Relaxed structures: PdNb2Se6

Biaxial strain was applied to PdNb2Se6 in the (100) plane. Positive strain is tensile. The atoms and the rest of the lattice relaxed, so that the only stress is the imposed one.

PdNb2Se6 (C2/m), -0.5% biaxial strain in the (100) plane, relaxed in r2SCAN+D3(BJ):
{"group": "C2/m", "cell": {"a": 12.53, "b": 3.364, "c": 10.387, "beta": 115.89}, "sites": [["Nb", "4i", 0.1793, 0.5, 0.2888], ["Pd", "2a", 0, 0, 0], ["Se", "4i", 0.006, 0, 0.2399], ["Se", "4i", 0.1593, 0.5, 0.5408], ["Se", "4i", 0.2171, 0, 0.123]]}

PdNb2Se6 (C2/m), -0.5% biaxial strain in the (100) plane, relaxed in rVV10:
{"group": "C2/m", "cell": {"a": 12.674, "b": 3.408, "c": 10.576, "beta": 116.02}, "sites": [["Nb", "4i", 0.1789, 0.5, 0.2883], ["Pd", "2a", 0, 0, 0], ["Se", "4i", 0.0049, 0, 0.2399], ["Se", "4i", 0.158, 0.5, 0.5403], ["Se", "4i", 0.2195, 0, 0.1244]]}

PdNb2Se6 (C2/m), -1% biaxial strain in the (100) plane, relaxed in r2SCAN+D3(BJ):
{"group": "C2/m", "cell": {"a": 12.532, "b": 3.347, "c": 10.335, "beta": 115.5}, "sites": [["Nb", "4i", 0.1787, 0.5, 0.2886], ["Pd", "2a", 0, 0, 0], ["Se", "4i", 0.0059, 0, 0.241], ["Se", "4i", 0.1595, 0.5, 0.5422], ["Se", "4i", 0.2164, 0, 0.1214]]}

PdNb2Se6 (C2/m), -1% biaxial strain in the (100) plane, relaxed in rVV10:
{"group": "C2/m", "cell": {"a": 12.686, "b": 3.391, "c": 10.523, "beta": 115.63}, "sites": [["Nb", "4i", 0.1782, 0.5, 0.288], ["Pd", "2a", 0, 0, 0], ["Se", "4i", 0.0047, 0, 0.2411], ["Se", "4i", 0.1584, 0.5, 0.5418], ["Se", "4i", 0.2186, 0, 0.1227]]}

PdNb2Se6 (C2/m), -1.5% biaxial strain in the (100) plane, relaxed in r2SCAN+D3(BJ):
{"group": "C2/m", "cell": {"a": 12.539, "b": 3.33, "c": 10.283, "beta": 115.13}, "sites": [["Nb", "4i", 0.1782, 0.5, 0.2883], ["Pd", "2a", 0, 0, 0], ["Se", "4i", 0.0056, 0, 0.2422], ["Se", "4i", 0.1597, 0.5, 0.5435], ["Se", "4i", 0.2156, 0, 0.1198]]}

PdNb2Se6 (C2/m), -1.5% biaxial strain in the (100) plane, relaxed in rVV10:
{"group": "C2/m", "cell": {"a": 12.704, "b": 3.374, "c": 10.47, "beta": 115.26}, "sites": [["Nb", "4i", 0.1774, 0.5, 0.2877], ["Pd", "2a", 0, 0, 0], ["Se", "4i", 0.0044, 0, 0.2422], ["Se", "4i", 0.1588, 0.5, 0.5433], ["Se", "4i", 0.2176, 0, 0.1211]]}

PdNb2Se6 (C2/m), -1.5% biaxial strain in the (100) plane, other dimensions held, relaxed in r2SCAN+D3(BJ):
{"group": "C2/m", "cell": {"a": 12.494, "b": 3.33, "c": 10.283, "beta": 115.96}, "sites": [["Nb", "4i", 0.1783, 0.5, 0.2879], ["Pd", "2a", 0, 0, 0], ["Se", "4i", 0.0048, 0, 0.2411], ["Se", "4i", 0.1584, 0.5, 0.5412], ["Se", "4i", 0.2175, 0, 0.1212]]}

PdNb2Se6 (C2/m), -1.5% biaxial strain in the (100) plane, other dimensions held, relaxed in rVV10:
{"group": "C2/m", "cell": {"a": 12.63, "b": 3.374, "c": 10.47, "beta": 116.07}, "sites": [["Nb", "4i", 0.1778, 0.5, 0.2873], ["Pd", "2a", 0, 0, 0], ["Se", "4i", 0.0034, 0, 0.2409], ["Se", "4i", 0.1571, 0.5, 0.5407], ["Se", "4i", 0.2199, 0, 0.1227]]}
